Trigonal Mo3SnS7Te from first principles

The starting structure is that of MoS2 (P6_3/mmc), with 1/8 of the S replaced by Te and 1/4 of the Mo replaced by Sn in one ordered arrangement.

Structure relaxed by r2SCAN+rVV10 in our DFT code. Relaxed separately: rVV10 (our DFT code).

Computing times, on virtual CPUs of a shared AMD EPYC server
Method | k-points | One run
r2SCAN+rVV10 (our DFT code) | 10×10×1 | 49 s on 1 CPU
r2SCAN+rVV10 (VASP) | 10×10×1 | not given
rVV10 (our DFT code) | 10×10×1 | 34 s on 1 CPU
r2SCAN (our DFT code) | 10×10×1 | 27 s on 1 CPU
mBEEF (VASP) | 10×10×1 | not given
HSE06 (our DFT code) | 10×10×1 | 75 s on 4 CPUs
HISS (our DFT code) | 10×10×1 | 74 s on 4 CPUs
One run is the wall time to compute the 12-atom cell from scratch, at fixed geometry with those k-points, plus any analysis of its bands, orbitals and charges, which differs between methods.

The formation energy's elemental references include the S8 molecule. The density of states is a broadened average over interpolated bands, and can be 20% or more from the value at the Fermi level itself.

The crystal is trigonal (P3m1). Its primitive cell in POSCAR format:
Mo3SnS7Te
1.0
3.3208 0 0
-1.6604 -2.8759 0
0 0 -25.1069
S Mo Sn Te
7 3 1 1
Direct
0.3333 0.6667 0.6978
0.6667 0.3333 0.8185
0.3333 0.6667 0.5669
0.6667 0.3333 0.939
0.3333 0.6667 0.1819
0.6667 0.3333 0.3027
0.3333 0.6667 0.0616
0.3333 0.6667 0.8787
0.3333 0.6667 0.3612
0.6667 0.3333 0.1218
0.6667 0.3333 0.6326
0.6667 0.3333 0.4373

At 0 K, rVV10 finds no imaginary vibration at the zone centre.

Formation energy (eV/atom): r2SCAN+rVV10 gives −0.687, rVV10 gives −0.596
Bulk modulus (GPa): rVV10 gives 51
Density of states within 0.4 eV of E_F (states/eV per atom): r2SCAN+rVV10 gives 0.08, rVV10 gives 0.12
Shear modulus (GPa): rVV10 gives 24